Relaxed structures: TaAl2

Hydrostatic pressure was applied to TaAl2. The atoms and the lattice relaxed at each pressure.

TaAl2 (P6222), at 4 GPa, relaxed in PBEsol:
{"group": "P6_222", "cell": {"a": 4.921, "c": 6.873}, "sites": [["Al", "6j", 0.1715, 0.3429, 0.5], ["Ta", "3d", 0, 0.5, "1/6"]]}

TaAl2 (P6222), at 8 GPa, relaxed in PBEsol:
{"group": "P6_222", "cell": {"a": 4.875, "c": 6.829}, "sites": [["Al", "6j", 0.1709, 0.3418, 0.5], ["Ta", "3d", 0, 0.5, "1/6"]]}

TaAl2 (P6222), at 12 GPa, relaxed in PBEsol:
{"group": "P6_222", "cell": {"a": 4.834, "c": 6.788}, "sites": [["Al", "6j", 0.1704, 0.3409, 0.5], ["Ta", "3d", 0, 0.5, "1/6"]]}

TaAl2 (P6222), at 16 GPa, relaxed in PBEsol:
{"group": "P6_222", "cell": {"a": 4.796, "c": 6.75}, "sites": [["Al", "6j", 0.17, 0.3401, 0.5], ["Ta", "3d", 0, 0.5, "1/6"]]}
